Relaxed structures: W2Mo2Se7Te

One point defect at a time was put into W2Mo2Se7Te: Se vacancy (site 5 of 7); W vacancy (site 2 of 2). The perfect cell has 36 atoms. Its lattice was held, and the atoms relaxed.

W2Mo2Se7Te (P3m1), relaxed in PBE+D3(BJ):
{"group": "P3m1", "cell": {"a": 3.304, "c": 25.769}, "sites": [["Mo", "1b", "1/3", "2/3", 0.8711], ["Mo", "1c", "2/3", "1/3", 0.1311], ["Se", "1b", "1/3", "2/3", 0.1951], ["Se", "1b", "1/3", "2/3", 0.5593], ["Se", "1b", "1/3", "2/3", 0.6893], ["Se", "1c", "2/3", "1/3", 0.3119], ["Se", "1c", "2/3", "1/3", 0.4419], ["Se", "1c", "2/3", "1/3", 0.8065], ["Se", "1c", "2/3", "1/3", 0.9357], ["Te", "1b", "1/3", "2/3", 0.057], ["W", "1b", "1/3", "2/3", 0.377], ["W", "1c", "2/3", "1/3", 0.6243]]}

A neutral Se vacancy (site 5 of 7) in W2Mo2Se7Te (P3m1), 36-atom cell, relaxed in PBE+D3(BJ):
{"group": "P31m", "cell": {"a": 5.723, "c": 25.769}, "sites": [["Mo", "1a", 0, 0, 0.8686], ["Mo", "2b", "1/3", "2/3", 0.8684], ["Mo", "3c", 0, 0.6667, 0.1287], ["Se", "1a", 0, 0, 0.064], ["Se", "1a", 0, 0, 0.1933], ["Se", "1a", 0, 0, 0.5573], ["Se", "2b", "1/3", "2/3", 0.064], ["Se", "2b", "1/3", "2/3", 0.1933], ["Se", "2b", "1/3", "2/3", 0.5603], ["Se", "2b", "1/3", "2/3", 0.6884], ["Se", "3c", 0, 0.6666, 0.4407], ["Se", "3c", 0, 0.6667, 0.3106], ["Se", "3c", 0, 0.6673, 0.8045], ["Te", "3c", 0, 0.6665, 0.9426], ["W", "1a", 0, 0, 0.3756], ["W", "2b", "1/3", "2/3", 0.3756], ["W", "3c", 0, 0.6806, 0.624]]}

A neutral W vacancy (site 2 of 2) in W2Mo2Se7Te (P3m1), 36-atom cell, relaxed in PBE+D3(BJ):
{"group": "P31m", "cell": {"a": 5.723, "c": 25.769}, "sites": [["Mo", "1a", 0, 0, 0.1287], ["Mo", "2b", "1/3", "2/3", 0.1287], ["Mo", "3c", 0, 0.3345, 0.8674], ["Se", "1a", 0, 0, 0.3115], ["Se", "1a", 0, 0, 0.4413], ["Se", "1a", 0, 0, 0.8038], ["Se", "2b", "1/3", "2/3", 0.3113], ["Se", "2b", "1/3", "2/3", 0.4416], ["Se", "2b", "1/3", "2/3", 0.8033], ["Se", "3c", 0, 0.3333, 0.064], ["Se", "3c", 0, 0.3333, 0.1933], ["Se", "3c", 0, 0.3335, 0.6879], ["Se", "3c", 0, 0.3357, 0.5601], ["Te", "1a", 0, 0, 0.9415], ["Te", "2b", "1/3", "2/3", 0.9417], ["W", "2b", "1/3", "2/3", 0.6248], ["W", "3c", 0, 0.3341, 0.3764]]}
